Trigonal LaPuBr6 from first principles

This crystal was built from PuCl3 (P63/m) by replacing Cl by Br, then replacing 50% of the Pu by La in an ordered pattern.

The geometry is from PBEsol (VASP, 450 eV cutoff) under symmetry constraints. Values from the machine-learned potential PET-OMat-S follow a separate relaxation.

Computing times, on virtual CPUs of a shared Intel Xeon server
Method | k-points | One run
PBEsol (VASP) | 4×4×4 | 6.2 min on 16 CPUs
r2SCAN (VASP) | 4×4×4 | 13 min on 8 CPUs
PET-OMat-S | n/a | under 1 s on 1 CPU
One run is the wall time to compute the 16-atom cell from scratch, at fixed geometry with those k-points, plus any analysis of its bands, orbitals and charges, which differs between methods.

PBEsol often misses the gap of magnetic compounds like this one. The formation energy's elemental references include the Br2 molecule. In compounds of U, Np and Pu the orbital moment opposes the spin and is usually the larger, so a spin moment doesn't compare with a measured moment. Spin-orbit coupling is strong in a 5f shell, and a method leaves it out unless its name or settings say otherwise. Energies that count from Pu use its fcc form with parallel spins, and not the stable α phase. PBEsol: Without a Hubbard U, the 5f levels lie too near the Fermi level, and PBEsol's volumes for magnetic 5f compounds are typically 4 to 5% below the measured ones. The spins were started parallel, and another order may lie lower.

The crystal is trigonal, P-3 (No. 147), with a = 7.857 Å, c = 8.745 Å. Its sites are Br 6g (0.3857, 0.0884, 0.130), 6g (0.3031, 0.3857, 0.379); La 2d (1/3, 2/3, 0.125); Pu 2d (2/3, 1/3, 0.378).

At 0 K, PET-OMat-S finds no imaginary vibration at the zone centre. Its PBEsol energy of mixing from PuBr3 and LaBr3 in the P63/m structure is +11 meV/atom.

Method | Formation energy (eV/atom) | Spin moment per atom (μB) | Volume per atom (Å³) | Bulk modulus (GPa)
PBEsol | −1.961 | 0.63 | 29.22 | n/a
PET-OMat-S | −1.956 | n/a | 31.34 | 26

The hybrid HSE06 in the program VASP has no result, as it failed a test of convergence.